Hexagonal ScAuSn from first principles

ScAuSn was derived from ScAuIn (P-62m) by replacing In by Sn, then relaxing it anew from a structure of space group P-6m2.

How was it computed?
We optimised the atoms and lattice with plane-wave r2SCAN in our DFT code, keeping the symmetry. We then ran the hybrid HSE06 (our DFT code) on the result. For comparison we relaxed it with PBEsol (our DFT code).

Computing times, on virtual CPUs of a shared AMD EPYC server
Method | k-points | One run
r2SCAN (our DFT code) | 10×10×12 | 35 s on 1 CPU
r2SCAN (VASP) | 10×10×12 | not given
PBEsol (our DFT code) | 10×10×12 | 26 s on 1 CPU
revTPSS (VASP) | 10×10×12 | not given
OFR2 (VASP) | 10×10×12 | not given
HSE06 (our DFT code) | 10×10×11 | 78 s on 6 CPUs
HSEsol (our DFT code) | 10×10×11 | 42 s on 6 CPUs
One run is the wall time to compute the 3-atom cell from scratch, at fixed geometry with those k-points, plus any analysis of its bands, orbitals and charges, which differs between methods.

HSE06 tends to make a metal's bands too wide and its moments too large, so a GGA is often nearer to measurement. The density of states is a broadened average over interpolated bands, and can be 20% or more from the value at the Fermi level itself.

Where are the atoms?
Hexagonal, P-6m2 (No. 187), with a = 4.650 Å, c = 3.315 Å
Sc 1a (0, 0, 0)
Sn 1f (2/3, 1/3, 1/2)
Au 1d (1/3, 2/3, 1/2)

What is known of its stability?
At 0 K, PBEsol finds no imaginary vibration at the zone centre, though the machine-learned potential PET-MAD-S 1.6 finds it unstable, with imaginary vibration in a supercell of 48 atoms (down to 48i cm⁻¹). In r2SCAN another structure, of space group F-43m, lies 206 meV/atom lower.

What does the calculation predict?
Property | Method and value
Formation energy (eV/atom) | r2SCAN gives −0.660, PBEsol gives −0.684
Volume per atom (Å³) | r2SCAN gives 20.69, PBEsol gives 20.14
Bulk modulus (GPa) | PBEsol gives 103
Density of states at E_F (states/eV per atom) | r2SCAN gives 0.47, HSE06 gives 0.37, PBEsol gives 0.51
Shear modulus (GPa) | PBEsol gives 44
Debye temperature from elasticity (K) | PBEsol gives 259

It has no band gap in r2SCAN, and the states at the Fermi level are mainly Sc d. It has none in HSE06 or HSEsol either.

What has been measured?
A sample of this composition has been made, with a cell that fits F-43m (Sebastian et al., 2006).